Relaxed structures: TiCo

In TiCo, every Co atom was replaced by Fe, Ru or Os. Each began in the structure of TiCo, and the atoms and the lattice relaxed within its symmetry.

TiFe (Pm-3m), relaxed in PBEsol (GPAW):
{"group": "Pm-3m", "cell": {"a": 2.921}, "sites": [["Fe", "1b", 0.5, 0.5, 0.5], ["Ti", "1a", 0, 0, 0]]}

TiRu (Pm-3m), held on the lattice of TiCo, relaxed in PBE (VASP):
{"group": "Pm-3m", "cell": {"a": 2.979}, "sites": [["Ru", "1b", 0.5, 0.5, 0.5], ["Ti", "1a", 0, 0, 0]]}
